Relaxed structures: Ta2NbIr

In Ta2NbIr, every Ta atom was replaced by Ti, Zr or W. Each began in the structure of Ta2NbIr, and the atoms and the lattice relaxed within its symmetry.

Ta2NbIr (Ama2), relaxed in PBEsol (our DFT code):
{"group": "Ama2", "cell": {"a": 5.13, "b": 7.22, "c": 7.218}, "sites": [["Ir", "4b", 0.25, 0.2518, 0.7495], ["Nb", "4b", 0.25, 0.3748, 0.1248], ["Ta", "4a", 0, 0, 0.9996], ["Ta", "4b", 0.25, 0.1252, 0.3743]]}

Ta2NbIr (Ama2), relaxed in GAM (VASP):
{"group": "Ama2", "cell": {"a": 5.172, "b": 7.278, "c": 7.278}, "sites": [["Ir", "4b", 0.25, 0.2514, 0.7496], ["Nb", "4b", 0.25, 0.3747, 0.1246], ["Ta", "4a", 0, 0, 0.9999], ["Ta", "4b", 0.25, 0.1251, 0.3742]]}

Ta2NbIr (Ama2), relaxed in r2SCAN+D3(BJ)-ATM (our DFT code):
{"group": "Ama2", "cell": {"a": 5.149, "b": 7.247, "c": 7.246}, "sites": [["Ir", "4b", 0.25, 0.2517, 0.7496], ["Nb", "4b", 0.25, 0.3748, 0.1246], ["Ta", "4a", 0, 0, 0.9998], ["Ta", "4b", 0.25, 0.1251, 0.3743]]}

Ta2NbIr (Ama2), relaxed in HSE06 (our DFT code):
{"group": "Ama2", "cell": {"a": 5.148, "b": 7.245, "c": 7.244}, "sites": [["Ir", "4b", 0.25, 0.2513, 0.7496], ["Nb", "4b", 0.25, 0.3747, 0.1246], ["Ta", "4a", 0, 0, 0.9998], ["Ta", "4b", 0.25, 0.125, 0.3743]]}

Ta2NbIr (Ama2), relaxed in LDA (SIESTA):
{"group": "Ama2", "cell": {"a": 5.088, "b": 7.167, "c": 7.165}, "sites": [["Ir", "4b", 0.25, 0.252, 0.7495], ["Nb", "4b", 0.25, 0.3746, 0.1248], ["Ta", "4a", 0, 0, 0.9997], ["Ta", "4b", 0.25, 0.1252, 0.3743]]}

Ti2NbIr (Ama2), relaxed in PBEsol (our DFT code):
{"group": "Ama2", "cell": {"a": 5.025, "b": 7.074, "c": 7.054}, "sites": [["Ir", "4b", 0.25, 0.2482, 0.7496], ["Nb", "4b", 0.25, 0.3727, 0.1228], ["Ti", "4a", 0, 0, 0.0025], ["Ti", "4b", 0.25, 0.1235, 0.3735]]}

Ti2NbIr (Ama2), relaxed in GAM (VASP):
{"group": "Ama2", "cell": {"a": 5.074, "b": 7.152, "c": 7.137}, "sites": [["Ir", "4b", 0.25, 0.2484, 0.7497], ["Nb", "4b", 0.25, 0.3734, 0.1232], ["Ti", "4a", 0, 0, 0.0013], ["Ti", "4b", 0.25, 0.1237, 0.374]]}

Ti2NbIr (Ama2), relaxed in r2SCAN+D3(BJ)-ATM (our DFT code):
{"group": "Ama2", "cell": {"a": 5.078, "b": 7.094, "c": 7.066}, "sites": [["Ir", "4b", 0.25, 0.2479, 0.7497], ["Nb", "4b", 0.25, 0.3727, 0.1225], ["Ti", "4a", 0, 0, 0.0026], ["Ti", "4b", 0.25, 0.1236, 0.3735]]}

Ti2NbIr (Ama2), relaxed in HSE06 (our DFT code):
{"group": "Ama2", "cell": {"a": 5.135, "b": 7.061, "c": 7.027}, "sites": [["Ir", "4b", 0.25, 0.2464, 0.7507], ["Nb", "4b", 0.25, 0.3726, 0.1221], ["Ti", "4a", 0, 0, 0.0021], ["Ti", "4b", 0.25, 0.1236, 0.3734]]}

Zr2NbIr (Ama2), relaxed in PBEsol (our DFT code):
{"group": "Ama2", "cell": {"a": 5.3, "b": 7.411, "c": 7.427}, "sites": [["Ir", "4b", 0.25, 0.2463, 0.7499], ["Nb", "4b", 0.25, 0.3768, 0.1244], ["Zr", "4a", 0, 0, 0.9986], ["Zr", "4b", 0.25, 0.1243, 0.3754]]}

Zr2NbIr (Ama2), relaxed in GAM (VASP):
{"group": "Ama2", "cell": {"a": 5.372, "b": 7.531, "c": 7.537}, "sites": [["Ir", "4b", 0.25, 0.246, 0.7499], ["Nb", "4b", 0.25, 0.3769, 0.1246], ["Zr", "4a", 0, 0, 0.9981], ["Zr", "4b", 0.25, 0.1246, 0.3757]]}

Zr2NbIr (Ama2), relaxed in r2SCAN+D3(BJ)-ATM (our DFT code):
{"group": "Ama2", "cell": {"a": 5.351, "b": 7.441, "c": 7.473}, "sites": [["Ir", "4b", 0.25, 0.246, 0.75], ["Nb", "4b", 0.25, 0.3773, 0.1246], ["Zr", "4a", 0, 0, 0.9985], ["Zr", "4b", 0.25, 0.1239, 0.3753]]}

Zr2NbIr (Ama2), relaxed in HSE06 (our DFT code):
{"group": "Ama2", "cell": {"a": 5.383, "b": 7.337, "c": 7.54}, "sites": [["Ir", "4b", 0.25, 0.2443, 0.7497], ["Nb", "4b", 0.25, 0.3814, 0.1273], ["Zr", "4a", 0, 0, 0.9986], ["Zr", "4b", 0.25, 0.1214, 0.3726]]}

Zr2NbIr (Ama2), relaxed in LDA (SIESTA):
{"group": "Ama2", "cell": {"a": 5.259, "b": 7.363, "c": 7.374}, "sites": [["Ir", "4b", 0.25, 0.2465, 0.7498], ["Nb", "4b", 0.25, 0.3764, 0.1244], ["Zr", "4a", 0, 0, 0.9987], ["Zr", "4b", 0.25, 0.1243, 0.3755]]}

W2NbIr (Ama2), relaxed in PBEsol (our DFT code):
{"group": "Ama2", "cell": {"a": 5.021, "b": 7.101, "c": 7.073}, "sites": [["Ir", "4b", 0.25, 0.2445, 0.7494], ["Nb", "4b", 0.25, 0.3735, 0.1227], ["W", "4a", 0, 0, 0.0049], ["W", "4b", 0.25, 0.122, 0.3714]]}

W2NbIr (Ama2), relaxed in GAM (VASP):
{"group": "Ama2", "cell": {"a": 5.054, "b": 7.13, "c": 7.119}, "sites": [["Ir", "4b", 0.25, 0.2477, 0.7494], ["Nb", "4b", 0.25, 0.3739, 0.1233], ["W", "4a", 0, 0, 0.0034], ["W", "4b", 0.25, 0.1233, 0.3722]]}

W2NbIr (Ama2), relaxed in r2SCAN+D3(BJ)-ATM (our DFT code):
{"group": "Ama2", "cell": {"a": 5.035, "b": 7.131, "c": 7.088}, "sites": [["Ir", "4b", 0.25, 0.2433, 0.7493], ["Nb", "4b", 0.25, 0.3736, 0.1226], ["W", "4a", 0, 0, 0.0057], ["W", "4b", 0.25, 0.1216, 0.3707]]}

W2NbIr (Ama2), relaxed in HSE06 (our DFT code):
{"group": "Ama2", "cell": {"a": 5.033, "b": 7.136, "c": 7.062}, "sites": [["Ir", "4b", 0.25, 0.2407, 0.7495], ["Nb", "4b", 0.25, 0.3739, 0.1229], ["W", "4a", 0, 0, 0.0068], ["W", "4b", 0.25, 0.1196, 0.3691]]}

Zr2NbIr (Ama2), held on the lattice of Ta2NbIr, relaxed in r2SCAN (our DFT code):
{"group": "Ama2", "cell": {"a": 5.16, "b": 7.263, "c": 7.262}, "sites": [["Ir", "4b", 0.25, 0.247, 0.7498], ["Nb", "4b", 0.25, 0.3763, 0.1241], ["Zr", "4a", 0, 0, 0.9992], ["Zr", "4b", 0.25, 0.1244, 0.3752]]}

Zr2NbIr (Ama2), held on the lattice of Ta2NbIr, relaxed in PBEsol (our DFT code):
{"group": "Ama2", "cell": {"a": 5.13, "b": 7.22, "c": 7.218}, "sites": [["Ir", "4b", 0.25, 0.247, 0.7498], ["Nb", "4b", 0.25, 0.3761, 0.1241], ["Zr", "4a", 0, 0, 0.9992], ["Zr", "4b", 0.25, 0.1244, 0.3752]]}

Zr2NbIr (Ama2), held on the lattice of Ta2NbIr, relaxed in GAM (VASP):
{"group": "Ama2", "cell": {"a": 5.171, "b": 7.279, "c": 7.278}, "sites": [["Ir", "4b", 0.25, 0.2468, 0.7499], ["Nb", "4b", 0.25, 0.3763, 0.1242], ["Zr", "4a", 0, 0, 0.9989], ["Zr", "4b", 0.25, 0.1246, 0.3754]]}

Zr2NbIr (Ama2), held on the lattice of Ta2NbIr, relaxed in r2SCAN+D3(BJ)-ATM (our DFT code):
{"group": "Ama2", "cell": {"a": 5.149, "b": 7.247, "c": 7.246}, "sites": [["Ir", "4b", 0.25, 0.247, 0.7498], ["Nb", "4b", 0.25, 0.3763, 0.1241], ["Zr", "4a", 0, 0, 0.9992], ["Zr", "4b", 0.25, 0.1244, 0.3752]]}

Zr2NbIr (Ama2), held on the lattice of Ta2NbIr, relaxed in HSE06 (our DFT code):
{"group": "Ama2", "cell": {"a": 5.148, "b": 7.245, "c": 7.244}, "sites": [["Ir", "4b", 0.25, 0.2457, 0.7499], ["Nb", "4b", 0.25, 0.3759, 0.1239], ["Zr", "4a", 0, 0, 0.9995], ["Zr", "4b", 0.25, 0.1243, 0.375]]}
